Crystal record: W4S6TeSe (P1)

W4S6TeSe was built from Mo2S3Te (Cm; itself made from MoS2 by substitution) by replacing 50% of the Te by Se in an ordered pattern, then replacing Mo by W.

How was it computed?
r2SCAN+D3(BJ): meta-GGA DFT (VASP), gave the structure
HSE06+D3(BJ): hybrid DFT (VASP), at the r2SCAN+D3(BJ) geometry

Computing times, on virtual CPUs of a shared Intel Xeon server
Method | k-points | One run
r2SCAN+D3(BJ) (VASP) | 6×6×5 | not given
r2SCAN+D3(BJ) (GPAW) | 6×6×5 | 11 min on 8 CPUs
GLLB-SC (GPAW) | 6×6×5 | 10 min on 2 CPUs
TM (VASP) | 6×6×5 | not given
B3PW91 (VASP) | 3×3×3 | not given
HSE06+D3(BJ) (VASP) | 3×3×3 | not given
One run is the wall time to compute the 12-atom cell from scratch, at fixed geometry with those k-points, plus any analysis of its bands, orbitals and charges, which differs between methods.

Spin-orbit coupling is left out of the properties listed below, though the crystal holds Te and W. The formation energy's elemental references include the S8 molecule.

Where are the atoms?
The crystal is triclinic (P1). Its primitive cell in extended XYZ format, in Å:
12
Lattice="-0.7572 -3.2284 5.5258 0.7643 -3.2281 -5.5247 6.4968 1.6071 0.0092" pbc="T T T"
S 5.538 -1.622 -3.875
S 4.772 -1.623 1.654
S 2.115 -3.232 -3.459
S 1.345 -3.221 2.056
S 1.658 -1.621 -0.704
S 1.689 -4.832 -0.706
W 0.817 -3.216 -5.494
W 0.044 -3.241 0.03
W 0.446 -1.614 -2.785
W -0.32 -1.613 2.754
Se 4.988 -3.24 -1.141
Te 4.759 -0.007 -1.172

What does the calculation predict?
Property | Method and value
Band gap (eV) | r2SCAN+D3(BJ) gives 1.06, HSE06+D3(BJ) gives 1.46
Formation energy (eV/atom) | r2SCAN+D3(BJ) gives −0.806
Volume per atom (Å³) | r2SCAN+D3(BJ) gives 19.32
Harmonic-mean electron mass (m_e) | r2SCAN+D3(BJ) gives 0.566

In r2SCAN+D3(BJ) the gap is indirect; the valence edge is mainly W d; the conduction edge is mainly W d. The tight-binding model GFN1-xTB disagrees on the volume per atom, giving 17.50 Å³. The hybrid B3PW91 in the program VASP disagrees on the band gap, giving 1.89 eV.

What is known of its stability?
At 0 K, the machine-learned potential PET-OMat-S+D3(BJ) finds no imaginary vibration at the zone centre.